Relaxed structures: GeTe

The amount of Fe in GeTe was varied, by putting it in place of one Ge atom in cells of 54, 32 and 16 atoms. In each cell the atoms and the lattice relaxed.

GeTe (R3m), relaxed in MS-B86bl (VASP):
{"group": "R3m", "cell": {"a": 4.186, "c": 10.527}, "sites": [["Ge", "3a", 0, 0, 0.0072], ["Te", "3a", 0, 0, 0.5294]]}

GeTe (R3m), relaxed in HSE06 (our DFT code):
{"group": "R3m", "cell": {"a": 4.178, "c": 10.967}, "sites": [["Ge", "3a", 0, 0, 0.9997], ["Te", "3a", 0, 0, 0.4637]]}

Fe substituting for Ge in GeTe (R3m), 3.7% Fe, spin-polarized, relaxed in r2SCAN (our DFT code):
{"group": "R3m", "cell": {"a": 12.523, "c": 33.442}, "sites": [["Fe", "3a", 0, 0, 0.6655], ["Ge", "3a", 0, 0, 0.3327], ["Ge", "3a", 0, 0, 0.9995], ["Ge", "9b", 0.1092, 0.5546, 0.1101], ["Ge", "9b", 0.1105, 0.221, 0.7774], ["Ge", "9b", 0.1108, 0.5554, 0.7775], ["Ge", "9b", 0.2207, 0.1104, 0.5555], ["Ge", "9b", 0.2219, 0.1109, 0.8889], ["Ge", "9b", 0.2221, 0.1111, 0.2218], ["Ge", "18c", 0.001, 0.3338, 0.6662], ["Te", "3a", 0, 0, 0.1791], ["Te", "3a", 0, 0, 0.5115], ["Te", "3a", 0, 0, 0.8455], ["Te", "9b", 0.1086, 0.2172, 0.6265], ["Te", "9b", 0.1108, 0.5554, 0.957], ["Te", "9b", 0.1111, 0.2221, 0.9569], ["Te", "9b", 0.2158, 0.1079, 0.7331], ["Te", "9b", 0.2221, 0.4442, 0.7349], ["Te", "9b", 0.2222, 0.4444, 0.0681], ["Te", "18c", 0.0002, 0.3338, 0.1792]]}

Fe substituting for Ge in GeTe (R3m), 3.7% Fe, spin-polarized, relaxed in PBEsol (our DFT code):
{"group": "R3m", "cell": {"a": 12.459, "c": 31.659}, "sites": [["Fe", "3a", 0, 0, 0.6714], ["Ge", "3a", 0, 0, 0.0014], ["Ge", "3a", 0, 0, 0.3342], ["Ge", "9b", 0.1084, 0.5542, 0.1112], ["Ge", "9b", 0.1108, 0.2217, 0.7794], ["Ge", "9b", 0.1109, 0.5554, 0.779], ["Ge", "9b", 0.2196, 0.1098, 0.5571], ["Ge", "9b", 0.2217, 0.4435, 0.5579], ["Ge", "9b", 0.222, 0.444, 0.8897], ["Ge", "18c", 0.0012, 0.3345, 0.3342], ["Te", "3a", 0, 0, 0.1774], ["Te", "3a", 0, 0, 0.5092], ["Te", "3a", 0, 0, 0.8451], ["Te", "9b", 0.1049, 0.2097, 0.6253], ["Te", "9b", 0.1108, 0.5554, 0.6222], ["Te", "9b", 0.1111, 0.2222, 0.2884], ["Te", "9b", 0.2122, 0.1061, 0.7306], ["Te", "9b", 0.2218, 0.4436, 0.0659], ["Te", "9b", 0.222, 0.4441, 0.7334], ["Te", "18c", 0.0001, 0.3345, 0.1775]]}

Fe substituting for Ge in GeTe (R3m), 3.7% Fe, spin-polarized, relaxed in r2SCAN+rVV10 (our DFT code):
{"group": "R3m", "cell": {"a": 12.479, "c": 32.71}, "sites": [["Fe", "3a", 0, 0, 0.3317], ["Ge", "3a", 0, 0, 0.6667], ["Ge", "3a", 0, 0, 0.9999], ["Ge", "9b", 0.1102, 0.2204, 0.4439], ["Ge", "9b", 0.1111, 0.2222, 0.7778], ["Ge", "9b", 0.1111, 0.5556, 0.777], ["Ge", "9b", 0.2211, 0.1106, 0.2219], ["Ge", "9b", 0.2214, 0.4428, 0.2227], ["Ge", "9b", 0.222, 0.4441, 0.5553], ["Ge", "18c", 0.001, 0.3333, 0.0001], ["Te", "3a", 0, 0, 0.1548], ["Te", "3a", 0, 0, 0.4893], ["Te", "3a", 0, 0, 0.8216], ["Te", "9b", 0.1074, 0.2149, 0.2676], ["Te", "9b", 0.1109, 0.5554, 0.599], ["Te", "9b", 0.111, 0.5555, 0.266], ["Te", "9b", 0.2157, 0.1078, 0.3742], ["Te", "9b", 0.2221, 0.4443, 0.377], ["Te", "9b", 0.2222, 0.4444, 0.7103], ["Te", "18c", 0.0006, 0.3336, 0.1546]]}

Fe substituting for Ge in GeTe (R3m), 6.25% Fe, spin-polarized, relaxed in r2SCAN (our DFT code):
{"group": "R3m", "cell": {"a": 16.71, "c": 10.984}, "sites": [["Fe", "3a", 0, 0, 0.0003], ["Ge", "9b", 0.0021, 0.5011, 0.9996], ["Ge", "9b", 0.083, 0.166, 0.6694], ["Ge", "9b", 0.1661, 0.083, 0.3322], ["Ge", "18c", 0.0832, 0.4153, 0.6663], ["Te", "3a", 0, 0, 0.5369], ["Te", "9b", 0.0811, 0.1622, 0.1971], ["Te", "9b", 0.1627, 0.0813, 0.8772], ["Te", "9b", 0.1668, 0.3337, 0.8688], ["Te", "18c", 0.0841, 0.4168, 0.203]]}

Fe substituting for Ge in GeTe (R3m), 6.25% Fe, spin-polarized, relaxed in PBEsol (our DFT code):
{"group": "R3m", "cell": {"a": 16.57, "c": 10.425}, "sites": [["Fe", "3a", 0, 0, 0.0142], ["Ge", "9b", 0.002, 0.501, 0.0075], ["Ge", "9b", 0.0831, 0.1663, 0.6745], ["Ge", "9b", 0.1659, 0.0829, 0.3388], ["Ge", "18c", 0.084, 0.4157, 0.6711], ["Te", "3a", 0, 0, 0.5294], ["Te", "9b", 0.0804, 0.1608, 0.1898], ["Te", "9b", 0.158, 0.079, 0.8728], ["Te", "9b", 0.1668, 0.3336, 0.8623], ["Te", "18c", 0.0841, 0.4164, 0.1963]]}

Fe substituting for Ge in GeTe (R3m), 6.25% Fe, spin-polarized, relaxed in r2SCAN+rVV10 (our DFT code):
{"group": "R3m", "cell": {"a": 16.634, "c": 10.793}, "sites": [["Fe", "3a", 0, 0, 0.0037], ["Ge", "9b", 0.002, 0.501, 0.0007], ["Ge", "9b", 0.0831, 0.1662, 0.6707], ["Ge", "9b", 0.1661, 0.083, 0.3345], ["Ge", "18c", 0.0836, 0.415, 0.6683], ["Te", "3a", 0, 0, 0.5349], ["Te", "9b", 0.0809, 0.1618, 0.1959], ["Te", "9b", 0.1626, 0.0813, 0.8746], ["Te", "9b", 0.1668, 0.3336, 0.8674], ["Te", "18c", 0.0839, 0.4167, 0.2011]]}

Fe substituting for Ge in GeTe (R3m), 6.25% Fe, spin-polarized, relaxed in HSE06 (our DFT code):
{"group": "R3m", "cell": {"a": 16.678, "c": 10.859}, "sites": [["Fe", "3a", 0, 0, 0.0057], ["Ge", "9b", 0.0005, 0.5002, 0.001], ["Ge", "9b", 0.0827, 0.1654, 0.6714], ["Ge", "9b", 0.1664, 0.0832, 0.334], ["Ge", "18c", 0.083, 0.4155, 0.6681], ["Te", "3a", 0, 0, 0.5358], ["Te", "9b", 0.081, 0.162, 0.1956], ["Te", "9b", 0.165, 0.0825, 0.8727], ["Te", "9b", 0.1669, 0.3338, 0.8674], ["Te", "18c", 0.0841, 0.4172, 0.2015]]}

Fe substituting for Ge in GeTe (R3m), 12.5% Fe, spin-polarized, relaxed in r2SCAN (our DFT code):
{"group": "R3m", "cell": {"a": 8.323, "c": 21.575}, "sites": [["Fe", "3a", 0, 0, 0.496], ["Ge", "3a", 0, 0, 0.9998], ["Ge", "9b", 0.0023, 0.5012, 0.4999], ["Ge", "9b", 0.1671, 0.3341, 0.3318], ["Te", "3a", 0, 0, 0.2333], ["Te", "3a", 0, 0, 0.7331], ["Te", "9b", 0.0095, 0.5047, 0.23], ["Te", "9b", 0.1715, 0.343, 0.0687]]}

Fe substituting for Ge in GeTe (R3m), 12.5% Fe, spin-polarized, relaxed in PBEsol (our DFT code):
{"group": "R3m", "cell": {"a": 8.246, "c": 20.436}, "sites": [["Fe", "3a", 0, 0, 0.51], ["Ge", "3a", 0, 0, 0.0078], ["Ge", "9b", 0.0007, 0.5003, 0.0047], ["Ge", "9b", 0.1671, 0.3343, 0.8371], ["Te", "3a", 0, 0, 0.2623], ["Te", "3a", 0, 0, 0.7622], ["Te", "9b", 0.0118, 0.5059, 0.2597], ["Te", "9b", 0.1747, 0.3495, 0.0999]]}

Fe substituting for Ge in GeTe (R3m), 12.5% Fe, spin-polarized, relaxed in MS-B86bl (VASP):
{"group": "R3m", "cell": {"a": 8.326, "c": 20.474}, "sites": [["Fe", "3a", 0, 0, 0.5089], ["Ge", "3a", 0, 0, 0.008], ["Ge", "9b", 0.0001, 0.5001, 0.0056], ["Ge", "9b", 0.1669, 0.3338, 0.8385], ["Te", "3a", 0, 0, 0.2618], ["Te", "3a", 0, 0, 0.7618], ["Te", "9b", 0.0103, 0.5052, 0.2596], ["Te", "9b", 0.1723, 0.3445, 0.0983]]}

Fe substituting for Ge in GeTe (R3m), 12.5% Fe, spin-polarized, relaxed in r2SCAN+rVV10 (our DFT code):
{"group": "R3m", "cell": {"a": 8.29, "c": 21.082}, "sites": [["Fe", "3a", 0, 0, 0.5074], ["Ge", "3a", 0, 0, 0.0039], ["Ge", "9b", 0.0007, 0.5004, 0.0023], ["Ge", "9b", 0.1678, 0.3355, 0.8342], ["Te", "3a", 0, 0, 0.2653], ["Te", "3a", 0, 0, 0.7652], ["Te", "9b", 0.0093, 0.5047, 0.2633], ["Te", "9b", 0.1719, 0.3439, 0.1017]]}
